Cubic BaMgZn2 from first principles

The starting structure is a calculated one from the Alexandria database (agm002696429).

We optimised the atoms and lattice with plane-wave r2SCAN in our DFT code, keeping the symmetry. For comparison we relaxed it with PBEsol (our DFT code).

Computing times, on virtual CPUs of a shared AMD EPYC server
Method | k-points | One run
r2SCAN (our DFT code) | 8×8×8 | 27 s on 1 CPU
PBEsol (our DFT code) | 8×8×8 | 16 s on 1 CPU
r2SCAN+D3(BJ) (GPAW) | 8×8×8 | not given
MN15-L (VASP) | 8×8×8 | not given
HSE06 (our DFT code) | 7×7×7 | 37 s on 4 CPUs
HSE12s (our DFT code) | 7×7×7 | 33 s on 4 CPUs
One run is the wall time to compute the 4-atom cell from scratch, at fixed geometry with those k-points, plus any analysis of its bands, orbitals and charges, which differs between methods.

The plasma energy is the unscreened one, from the bands' slopes on the Fermi surface, which was sampled on a fine grid of its own, and not on the k-mesh. It is not the plasmon's energy, which is shifted by transitions between bands. Among metals that have been measured, Drude fits to optical data mostly come within 10% of such values for simple and noble metals. They are up to about 40% lower for transition metals and their compounds, and lower still for strongly correlated ones. The product ρλ of resistivity and mean free path follows from the Fermi surface alone, which was sampled on a fine grid of its own, and not on the k-mesh. It assumes one mean free path λ for all electrons, and gives neither ρ nor λ by itself. The smaller it is, the less resistivity a thin film's or wire's surfaces add. As a guide to real films it is rough: among metals that have been measured, fits to resistivity against thickness match it for some, and are larger for most, at times tenfold.

Property | Method and value
Formation energy (eV/atom) | r2SCAN gives −0.056, PBEsol gives −0.072
Volume per atom (Å³) | r2SCAN gives 25.69, PBEsol gives 24.41
Drude plasma energy (mean over directions), in eV | r2SCAN gives 3.70, PBEsol gives 3.37
Resistivity times mean free path, ρλ (mean over directions), in 10⁻¹⁶ Ω m² | r2SCAN gives 18.9, PBEsol gives 21.5

It has no band gap in r2SCAN. It has none in HSE06 or HSE12s either. r2SCAN+D4 in our DFT code has no result, as its dispersion term jumps near this geometry.

At 0 K, PBEsol finds no imaginary vibration in a supercell of 32 atoms, though the machine-learned potential MACE-MPA-0 finds almost no stiffness against one strain.

data_BaMgZn2
_symmetry_space_group_name_H-M 'Fm-3m'
_symmetry_Int_Tables_number 225
_cell_length_a 7.436
_cell_length_b 7.436
_cell_length_c 7.436
_cell_angle_alpha 90
_cell_angle_beta 90
_cell_angle_gamma 90
loop_
_atom_site_label
_atom_site_fract_x
_atom_site_fract_y
_atom_site_fract_z
Mg1 0 0 0.5
Zn1 0.25 0.25 0.25
Ba1 0 0 0